Hf2Zr2TaNbC6 (C2)

Hf2Zr2TaNbC6 was built from HfZrTaC3 (Imm2; itself made from TaC by substitution) by replacing 50% of the Ta by Nb in an ordered pattern.

How was it computed?
Structure relaxed by r2SCAN in the program VASP. Relaxed separately: PBEsol (GPAW) and the machine-learned potential PET-MAD-S 1.6.

Computing times, on virtual CPUs of a shared server
Method | k-points | One run
r2SCAN (VASP) | 6×7×7 | not given
r2SCAN (GPAW) | 6×7×7 | 5.2 min on 8 CPUs
PBEsol (GPAW) | 6×7×7 | 2.8 min on 8 CPUs
TPSS (VASP) | 6×7×7 | not given
PET-MAD-S 1.6 | n/a | under 1 s on 1 CPU
One run is the wall time to compute the 12-atom cell from scratch, at fixed geometry with those k-points, plus any analysis of its bands, orbitals and charges, which differs between methods.

The density of states is a broadened average over interpolated bands, and can be 20% or more from the value at the Fermi level itself. The formation energy's elemental references include diamond-cubic C.

Where are the atoms?
Monoclinic, C2 (No. 5), with a = 5.633 Å, b = 9.764 Å, c = 5.631 Å, β = 109.5°
C 4c (0.249, 0.494, 0.249), 4c (0.248, 0.336, 0.751), 4c (0.249, 0.171, 0.249)
Zr 2a (0, 0.666, 0), 2b (0, 0.166, 1/2)
Hf 2b (0, 0.501, 1/2), 2a (0, 0.000, 0)
Nb 2b (0, 0.834, 1/2)
Ta 2a (0, 0.333, 0)

What does the calculation predict?
Method | Formation energy (eV/atom) | Volume per atom (Å³) | Bulk modulus (GPa) | Density of states within 0.4 eV of E_F (states/eV per atom)
r2SCAN | −1.015 | 12.17 | n/a | 0.23
PBEsol | −0.892 | 11.92 | n/a | 0.25
PET-MAD-S 1.6 | −0.987 | 12.17 | 234 | n/a

It has no band gap in r2SCAN.

What is known of its stability?
At 0 K, PET-MAD-S 1.6 finds no imaginary vibration at the zone centre.